Crystal record: Li3MgPt4Zn4 (Cm)

This crystal was built from MgRhZn (Amm2) by replacing 75% of the Mg by Li in an ordered pattern, then replacing Rh by Pt.

We optimised the atoms and lattice with plane-wave r2SCAN, keeping the symmetry. For comparison we relaxed it with the hybrid HSE06, PBEsol and the machine-learned potential PET-OMat-S.

Computing times, on virtual CPUs of a shared AMD EPYC server
Method | k-points | One run
r2SCAN | 7×7×5 | 2.2 min on 1 CPU
PBEsol | 7×7×5 | 85 s on 1 CPU
r2SCAN+SOC | 7×7×5 | 2.4 min on 4 CPUs
HSE06 | 7×7×5 | 2 min on 8 CPUs
PET-OMat-S | n/a | under 1 s on 1 CPU
One run is the wall time to compute the 12-atom cell from scratch, at fixed geometry with those k-points, plus any analysis of its bands, orbitals and charges, which differs between methods.

HSE06 tends to make a metal's bands too wide and its moments too large, so a GGA is often nearer to measurement. The density of states is a broadened average over interpolated bands, and can be 20% or more from the value at the Fermi level itself.

The crystal is monoclinic (Cm). Its primitive cell in extended XYZ format, in Å:
12
Lattice="4.309 2.8306 0.0016 -4.309 2.8306 0.0016 0 -1.4137 6.8512" pbc="T T T"
Li -0.008 0 0.113
Li 0.008 2.83 0.115
Li -2.155 1.415 3.984
Mg 2.155 1.419 3.983
Zn 0.001 0.001 4.713
Zn -0.001 2.831 4.714
Zn -2.155 2.804 1.597
Zn 2.155 2.856 1.579
Pt -0.013 4.246 2.427
Pt 0.013 1.416 2.425
Pt -2.155 2.816 6.219
Pt 2.155 2.849 6.215

At 0 K, PBEsol finds no imaginary vibration at the zone centre.

Property | r2SCAN | HSE06 | PBEsol | PET-OMat-S
Formation energy (eV/atom) | −0.600 | −0.648 | −0.544 | −0.578
Volume per atom (Å³) | 13.93 | 14.10 | 13.74 | 14.41
Bulk modulus (GPa) | 116 | n/a | 119 | 103
Density of states within 0.4 eV of E_F (states/eV per atom) | 0.23 | 0.20 | 0.24 | n/a
Shear modulus (GPa) | 44 | n/a | 45 | 40
Debye temperature from elasticity (K) | 281 | n/a | 284 | 268
Highest phonon at Γ (cm⁻¹) | n/a | n/a | 428 | 410

It has no band gap in r2SCAN. It has none in HSE06 either.